Relaxed structures: Ti2CoAl5

In Ti2CoAl5, every Co atom was replaced by Rh or Ir. Each began in the structure of Ti2CoAl5, and the atoms and the lattice relaxed within its symmetry.

Ti2CoAl5 (C2/m), relaxed in PBEsol (our DFT code):
{"group": "C2/m", "cell": {"a": 9.509, "b": 5.581, "c": 5.449, "beta": 124.9}, "sites": [["Al", "2a", 0, 0, 0], ["Al", "2b", 0, 0.5, 0], ["Al", "2d", 0, 0.5, 0.5], ["Al", "4f", 0.25, 0.25, 0.5], ["Co", "2c", 0, 0, 0.5], ["Ti", "4e", 0.25, 0.25, 0]]}

Ti2CoAl5 (C2/m), relaxed in LDA (VASP):
{"group": "C2/m", "cell": {"a": 9.439, "b": 5.525, "c": 5.403, "beta": 124.8}, "sites": [["Al", "2a", 0, 0, 0], ["Al", "2b", 0, 0.5, 0], ["Al", "2d", 0, 0.5, 0.5], ["Al", "4f", 0.25, 0.25, 0.5], ["Co", "2c", 0, 0, 0.5], ["Ti", "4e", 0.25, 0.25, 0]]}

Ti2CoAl5 (C2/m), relaxed in TM (VASP):
{"group": "C2/m", "cell": {"a": 9.498, "b": 5.582, "c": 5.45, "beta": 124.98}, "sites": [["Al", "2a", 0, 0, 0], ["Al", "2b", 0, 0.5, 0], ["Al", "2d", 0, 0.5, 0.5], ["Al", "4e", 0.25, 0.25, 0], ["Co", "2c", 0, 0, 0.5], ["Ti", "4f", 0.25, 0.25, 0.5]]}

Ti2CoAl5 (C2/m), relaxed in HSE06 (our DFT code):
{"group": "C2/m", "cell": {"a": 9.51, "b": 5.625, "c": 5.45, "beta": 124.92}, "sites": [["Al", "2a", 0, 0, 0], ["Al", "2b", 0, 0.5, 0], ["Al", "2d", 0, 0.5, 0.5], ["Al", "4e", 0.25, 0.25, 0], ["Co", "2c", 0, 0, 0.5], ["Ti", "4f", 0.25, 0.25, 0.5]]}

Ti2CoAl5 (C2/m), relaxed in HISS (our DFT code):
{"group": "C2/m", "cell": {"a": 9.499, "b": 5.606, "c": 5.431, "beta": 124.8}, "sites": [["Al", "2a", 0, 0, 0], ["Al", "2b", 0, 0.5, 0], ["Al", "2d", 0, 0.5, 0.5], ["Al", "4f", 0.25, 0.25, 0.5], ["Co", "2c", 0, 0, 0.5], ["Ti", "4e", 0.25, 0.25, 0]]}

Ti2RhAl5 (C2/m), relaxed in PBEsol (our DFT code):
{"group": "C2/m", "cell": {"a": 9.59, "b": 5.608, "c": 5.492, "beta": 124.36}, "sites": [["Al", "2a", 0, 0, 0], ["Al", "2b", 0, 0.5, 0], ["Al", "2d", 0, 0.5, 0.5], ["Al", "4f", 0.25, 0.25, 0.5], ["Rh", "2c", 0, 0, 0.5], ["Ti", "4e", 0.25, 0.25, 0]]}

Ti2RhAl5 (C2/m), relaxed in LDA (VASP):
{"group": "C2/m", "cell": {"a": 9.526, "b": 5.556, "c": 5.447, "beta": 124.26}, "sites": [["Al", "2a", 0, 0, 0], ["Al", "2b", 0, 0.5, 0], ["Al", "2d", 0, 0.5, 0.5], ["Al", "4f", 0.25, 0.25, 0.5], ["Rh", "2c", 0, 0, 0.5], ["Ti", "4e", 0.25, 0.25, 0]]}

Ti2RhAl5 (C2/m), relaxed in TM (VASP):
{"group": "C2/m", "cell": {"a": 9.587, "b": 5.61, "c": 5.496, "beta": 124.48}, "sites": [["Al", "2a", 0, 0, 0], ["Al", "2b", 0, 0.5, 0], ["Al", "2d", 0, 0.5, 0.5], ["Al", "4f", 0.25, 0.25, 0.5], ["Rh", "2c", 0, 0, 0.5], ["Ti", "4e", 0.25, 0.25, 0]]}

Ti2RhAl5 (C2/m), relaxed in HSE06 (our DFT code):
{"group": "C2/m", "cell": {"a": 9.584, "b": 5.648, "c": 5.509, "beta": 124.52}, "sites": [["Al", "2a", 0, 0, 0], ["Al", "2b", 0, 0.5, 0], ["Al", "2d", 0, 0.5, 0.5], ["Al", "4f", 0.25, 0.25, 0.5], ["Rh", "2c", 0, 0, 0.5], ["Ti", "4e", 0.25, 0.25, 0]]}

Ti2IrAl5 (C2/m), relaxed in PBEsol (our DFT code):
{"group": "C2/m", "cell": {"a": 9.611, "b": 5.617, "c": 5.475, "beta": 124.71}, "sites": [["Al", "2a", 0, 0, 0], ["Al", "2b", 0, 0.5, 0], ["Al", "2d", 0, 0.5, 0.5], ["Al", "4e", 0.25, 0.25, 0], ["Ir", "2c", 0, 0, 0.5], ["Ti", "4f", 0.25, 0.25, 0.5]]}

Ti2IrAl5 (C2/m), relaxed in LDA (VASP):
{"group": "C2/m", "cell": {"a": 9.548, "b": 5.573, "c": 5.436, "beta": 124.64}, "sites": [["Al", "2a", 0, 0, 0], ["Al", "2b", 0, 0.5, 0], ["Al", "2d", 0, 0.5, 0.5], ["Al", "4f", 0.25, 0.25, 0.5], ["Ir", "2c", 0, 0, 0.5], ["Ti", "4e", 0.25, 0.25, 0]]}

Ti2IrAl5 (C2/m), relaxed in TM (VASP):
{"group": "C2/m", "cell": {"a": 9.6, "b": 5.612, "c": 5.475, "beta": 124.74}, "sites": [["Al", "2a", 0, 0, 0], ["Al", "2b", 0, 0.5, 0], ["Al", "2d", 0, 0.5, 0.5], ["Al", "4e", 0.25, 0.25, 0], ["Ir", "2c", 0, 0, 0.5], ["Ti", "4f", 0.25, 0.25, 0.5]]}

Ti2IrAl5 (C2/m), relaxed in HSE06 (our DFT code):
{"group": "C2/m", "cell": {"a": 9.604, "b": 5.644, "c": 5.489, "beta": 124.78}, "sites": [["Al", "2a", 0, 0, 0], ["Al", "2b", 0, 0.5, 0], ["Al", "2d", 0, 0.5, 0.5], ["Al", "4e", 0.25, 0.25, 0], ["Ir", "2c", 0, 0, 0.5], ["Ti", "4f", 0.25, 0.25, 0.5]]}

Ti2IrAl5 (C2/m), relaxed in HISS (our DFT code):
{"group": "C2/m", "cell": {"a": 9.568, "b": 5.628, "c": 5.468, "beta": 124.68}, "sites": [["Al", "2a", 0, 0, 0], ["Al", "2b", 0, 0.5, 0], ["Al", "2d", 0, 0.5, 0.5], ["Al", "4e", 0.25, 0.25, 0], ["Ir", "2c", 0, 0, 0.5], ["Ti", "4f", 0.25, 0.25, 0.5]]}
